Relaxed structures: ScGeSe3

In ScGeSe3, every Ge atom was replaced by Si or Pb. Each began in the structure of ScGeSe3, and the atoms and the lattice relaxed within its symmetry.

ScGeSe3 (Cmc21), relaxed in rev-vdW-DF2 (VASP):
{"group": "Cmc2_1", "cell": {"a": 3.793, "b": 18.798, "c": 6.724}, "sites": [["Ge", "4a", 0, 0.3563, 0.0032], ["Sc", "4a", 0, 0.1665, 0.9966], ["Se", "4a", 0, 0.0776, 0.673], ["Se", "4a", 0, 0.2519, 0.32], ["Se", "4a", 0, 0.4133, 0.6646]]}

ScSiSe3 (Cmc21), unstable to distortion according to a learned potential, relaxed in rev-vdW-DF2 (VASP):
{"group": "Cmc2_1", "cell": {"a": 3.713, "b": 18.525, "c": 6.721}, "sites": [["Sc", "4a", 0, 0.1669, 0.9997], ["Se", "4a", 0, 0.0839, 0.6595], ["Se", "4a", 0, 0.251, 0.3206], ["Se", "4a", 0, 0.4129, 0.6809], ["Si", "4a", 0, 0.3523, 0.9967]]}

ScPbSe3 (Cmc21), relaxed in rev-vdW-DF2 (VASP):
{"group": "Cmc2_1", "cell": {"a": 3.984, "b": 19.201, "c": 7.005}, "sites": [["Pb", "4a", 0, 0.3652, 0.4942], ["Sc", "4a", 0, 0.1697, 0.5087], ["Se", "4a", 0, 0.07, 0.7789], ["Se", "4a", 0, 0.2511, 0.1839], ["Se", "4a", 0, 0.4105, 0.877]]}

ScSiSe3 (Cmc21), held on the lattice of ScGeSe3, relaxed in r2SCAN+rVV10 (VASP):
{"group": "Cmc2_1", "cell": {"a": 3.78, "b": 18.927, "c": 6.704}, "sites": [["Sc", "4a", 0, 0.1695, 0.9998], ["Se", "4a", 0, 0.0878, 0.6573], ["Se", "4a", 0, 0.2525, 0.3201], ["Se", "4a", 0, 0.4078, 0.6819], ["Si", "4a", 0, 0.3517, 0.9983]]}

ScSiSe3 (Cmc21), held on the lattice of ScGeSe3, relaxed in rev-vdW-DF2 (VASP):
{"group": "Cmc2_1", "cell": {"a": 3.793, "b": 18.798, "c": 6.724}, "sites": [["Sc", "4a", 0, 0.1685, 0.9996], ["Se", "4a", 0, 0.0861, 0.6592], ["Se", "4a", 0, 0.252, 0.3207], ["Se", "4a", 0, 0.4094, 0.6795], ["Si", "4a", 0, 0.3516, 0.9984]]}
